Relaxed structures: TiPtS4

In TiPtS4, every Ti atom was replaced by Sn or Hf. Each began in the structure of TiPtS4, and the atoms and the lattice relaxed within its symmetry.

TiPtS4 (P2/m), unstable to distortion according to a learned potential, relaxed in r2SCAN+rVV10 (VASP):
{"group": "P2/m", "cell": {"a": 5.681, "b": 3.489, "c": 5.839, "beta": 91.37}, "sites": [["Pt", "1a", 0, 0, 0], ["S", "2m", 0.2483, 0, 0.6701], ["S", "2n", 0.2398, 0.5, 0.1618], ["Ti", "1f", 0, 0.5, 0.5]]}

SnPtS4 (P2/m), relaxed in rev-vdW-DF2 (CP2K):
{"group": "P2/m", "cell": {"a": 5.367, "b": 3.664, "c": 6.33, "beta": 90.77}, "sites": [["Pt", "1a", 0, 0, 0], ["S", "2m", 0.2643, 0, 0.3122], ["S", "2n", 0.241, 0.5, 0.8575], ["Sn", "1f", 0, 0.5, 0.5]]}

HfPtS4 (P2/m), unstable to distortion according to a learned potential, relaxed in rev-vdW-DF2 (CP2K):
{"group": "P2/m", "cell": {"a": 5.695, "b": 3.598, "c": 5.879, "beta": 92.14}, "sites": [["Hf", "1f", 0, 0.5, 0.5], ["Pt", "1a", 0, 0, 0], ["S", "2m", 0.2617, 0, 0.678], ["S", "2n", 0.2464, 0.5, 0.1511]]}

SnPtS4 (P2/m), held on the lattice of TiPtS4, relaxed in r2SCAN+D3(BJ) (VASP):
{"group": "P2/m", "cell": {"a": 5.643, "b": 3.484, "c": 5.829, "beta": 91.44}, "sites": [["Pt", "1a", 0, 0, 0], ["S", "2m", 0.2608, 0, 0.6865], ["S", "2n", 0.2409, 0.5, 0.152], ["Sn", "1f", 0, 0.5, 0.5]]}

SnPtS4 (P2/m), held on the lattice of TiPtS4, relaxed in PBE+D3(BJ) (VASP):
{"group": "P2/m", "cell": {"a": 5.442, "b": 3.478, "c": 5.764, "beta": 91.82}, "sites": [["Pt", "1a", 0, 0, 0], ["S", "2m", 0.2746, 0, 0.6874], ["S", "2n", 0.2525, 0.5, 0.1515], ["Sn", "1f", 0, 0.5, 0.5]]}

SnPtS4 (P2/m), held on the lattice of TiPtS4, relaxed in r2SCAN+rVV10 (VASP):
{"group": "P2/m", "cell": {"a": 5.682, "b": 3.489, "c": 5.839, "beta": 91.38}, "sites": [["Pt", "1a", 0, 0, 0], ["S", "2m", 0.2595, 0, 0.6864], ["S", "2n", 0.2397, 0.5, 0.1518], ["Sn", "1f", 0, 0.5, 0.5]]}

SnPtS4 (P2/m), held on the lattice of TiPtS4, relaxed in rev-vdW-DF2 (CP2K):
{"group": "P2/m", "cell": {"a": 5.585, "b": 3.493, "c": 5.816, "beta": 91.56}, "sites": [["Pt", "1a", 0, 0, 0], ["S", "2m", 0.2703, 0, 0.6884], ["S", "2n", 0.2485, 0.5, 0.1505], ["Sn", "1f", 0, 0.5, 0.5]]}
